Relaxed structures: Fe2CoNi

In Fe2CoNi at 6 GPa, every Fe atom was replaced by Mn, Cu, Ru or W. Each began in the structure of Fe2CoNi, and the atoms and the lattice relaxed at 6 GPa within its symmetry.

Fe2CoNi (Fm-3m), at 6 GPa, spin-polarized, relaxed in PBEsol (Quantum ESPRESSO):
{"group": "Fm-3m", "cell": {"a": 5.557}, "sites": [["Co", "4b", 0, 0, 0.5], ["Fe", "8c", 0.25, 0.25, 0.25], ["Ni", "4a", 0, 0, 0]]}

Mn2CoNi (Fm-3m), at 6 GPa, spin-polarized, relaxed in PBEsol (Quantum ESPRESSO):
{"group": "Fm-3m", "cell": {"a": 5.643}, "sites": [["Co", "4b", 0, 0, 0.5], ["Mn", "8c", 0.25, 0.25, 0.25], ["Ni", "4a", 0, 0, 0]]}

Cu2CoNi (Fm-3m), at 6 GPa, spin-polarized, relaxed in PBEsol (Quantum ESPRESSO):
{"group": "Fm-3m", "cell": {"a": 5.528}, "sites": [["Co", "4b", 0, 0, 0.5], ["Cu", "8c", 0.25, 0.25, 0.25], ["Ni", "4a", 0, 0, 0]]}

Ru2CoNi (Fm-3m), at 6 GPa, spin-polarized, relaxed in PBEsol (Quantum ESPRESSO):
{"group": "Fm-3m", "cell": {"a": 5.729}, "sites": [["Co", "4b", 0, 0, 0.5], ["Ni", "4a", 0, 0, 0], ["Ru", "8c", 0.25, 0.25, 0.25]]}

W2CoNi (Fm-3m), at 6 GPa, relaxed in PBEsol (Quantum ESPRESSO):
{"group": "Fm-3m", "cell": {"a": 5.88}, "sites": [["Co", "4b", 0, 0, 0.5], ["Ni", "4a", 0, 0, 0], ["W", "8c", 0.25, 0.25, 0.25]]}
